Relaxed structures: W2MoReSe8

Biaxial strain was applied to W2MoReSe8 in the (010) plane. Positive strain is tensile. Indices refer to the conventional cell of the ordered crystal (Imm2). The atoms and the rest of the lattice relaxed, so that the only stress is the imposed one.

W2MoReSe8 (Imm2), relaxed in rev-vdW-DF2 (VASP):
{"group": "Imm2", "cell": {"a": 3.277, "b": 26.213, "c": 5.725}, "sites": [["Mo", "2b", 0, 0.5, 0.3073], ["Re", "2a", 0, 0, 0.3605], ["Se", "4d", 0, 0.0678, 0.6681], ["Se", "4d", 0, 0.1854, 0.333], ["Se", "4d", 0, 0.3145, 0.3341], ["Se", "4d", 0, 0.4391, 0.6647], ["W", "4d", 0, 0.2499, 0.6663]]}

W2MoReSe8 (Imm2), +1% biaxial strain in the (010) plane, relaxed in r2SCAN+D3(BJ) (VASP):
{"group": "Imm2", "cell": {"a": 3.316, "b": 25.95, "c": 5.787}, "sites": [["Mo", "2b", 0, 0.5, 0.6891], ["Re", "2a", 0, 0, 0.6436], ["Se", "4d", 0, 0.0659, 0.3327], ["Se", "4d", 0, 0.1862, 0.6672], ["Se", "4d", 0, 0.3138, 0.6663], ["Se", "4d", 0, 0.4398, 0.3335], ["W", "4d", 0, 0.2499, 0.3339]]}

W2MoReSe8 (Imm2), +1% biaxial strain in the (010) plane, relaxed in rev-vdW-DF2 (VASP):
{"group": "Imm2", "cell": {"a": 3.31, "b": 26.046, "c": 5.783}, "sites": [["Mo", "2b", 0, 0.5, 0.3084], ["Re", "2a", 0, 0, 0.3593], ["Se", "4d", 0, 0.0673, 0.668], ["Se", "4d", 0, 0.1855, 0.3329], ["Se", "4d", 0, 0.3145, 0.3339], ["Se", "4d", 0, 0.4392, 0.6652], ["W", "4d", 0, 0.2499, 0.6661]]}

W2MoReSe8 (Imm2), +2% biaxial strain in the (010) plane, relaxed in r2SCAN+D3(BJ) (VASP):
{"group": "Imm2", "cell": {"a": 3.349, "b": 25.79, "c": 5.844}, "sites": [["Mo", "2b", 0, 0.5, 0.6859], ["Re", "2a", 0, 0, 0.6475], ["Se", "4d", 0, 0.0651, 0.3337], ["Se", "4d", 0, 0.1863, 0.667], ["Se", "4d", 0, 0.3138, 0.6663], ["Se", "4d", 0, 0.4398, 0.3325], ["W", "4d", 0, 0.2499, 0.3338]]}

W2MoReSe8 (Imm2), +2% biaxial strain in the (010) plane, relaxed in rev-vdW-DF2 (VASP):
{"group": "Imm2", "cell": {"a": 3.343, "b": 25.877, "c": 5.84}, "sites": [["Mo", "2b", 0, 0.5, 0.3105], ["Re", "2a", 0, 0, 0.357], ["Se", "4d", 0, 0.0667, 0.6676], ["Se", "4d", 0, 0.1855, 0.3328], ["Se", "4d", 0, 0.3144, 0.3337], ["Se", "4d", 0, 0.4393, 0.6661], ["W", "4d", 0, 0.2499, 0.666]]}

W2MoReSe8 (Imm2), +3% biaxial strain in the (010) plane, relaxed in r2SCAN+D3(BJ) (VASP):
{"group": "Imm2", "cell": {"a": 3.381, "b": 25.659, "c": 5.902}, "sites": [["Mo", "2b", 0, 0.5, 0.6834], ["Re", "2a", 0, 0, 0.6506], ["Se", "4d", 0, 0.0644, 0.3344], ["Se", "4d", 0, 0.1864, 0.6669], ["Se", "4d", 0, 0.3136, 0.6663], ["Se", "4d", 0, 0.4399, 0.3317], ["W", "4d", 0, 0.2499, 0.3337]]}

W2MoReSe8 (Imm2), +3% biaxial strain in the (010) plane, relaxed in rev-vdW-DF2 (VASP):
{"group": "Imm2", "cell": {"a": 3.376, "b": 25.714, "c": 5.897}, "sites": [["Mo", "2b", 0, 0.5, 0.6867], ["Re", "2a", 0, 0, 0.6466], ["Se", "4d", 0, 0.0659, 0.3332], ["Se", "4d", 0, 0.1856, 0.667], ["Se", "4d", 0, 0.3144, 0.6663], ["Se", "4d", 0, 0.4393, 0.333], ["W", "4d", 0, 0.2499, 0.3339]]}

W2MoReSe8 (Imm2), +3% biaxial strain in the (010) plane, other dimensions held, relaxed in r2SCAN+D3(BJ) (VASP):
{"group": "Imm2", "cell": {"a": 3.381, "b": 26.1, "c": 5.902}, "sites": [["Mo", "2b", 0, 0.5, 0.684], ["Re", "2a", 0, 0, 0.6507], ["Se", "4d", 0, 0.0634, 0.3348], ["Se", "4d", 0, 0.1874, 0.6665], ["Se", "4d", 0, 0.3127, 0.666], ["Se", "4d", 0, 0.4408, 0.332], ["W", "4d", 0, 0.2499, 0.3334]]}

W2MoReSe8 (Imm2), +3% biaxial strain in the (010) plane, other dimensions held, relaxed in rev-vdW-DF2 (VASP):
{"group": "Imm2", "cell": {"a": 3.376, "b": 26.214, "c": 5.897}, "sites": [["Mo", "2b", 0, 0.5, 0.6873], ["Re", "2a", 0, 0, 0.646], ["Se", "4d", 0, 0.0649, 0.3333], ["Se", "4d", 0, 0.1867, 0.6669], ["Se", "4d", 0, 0.3132, 0.6663], ["Se", "4d", 0, 0.4404, 0.3331], ["W", "4d", 0, 0.2499, 0.3338]]}
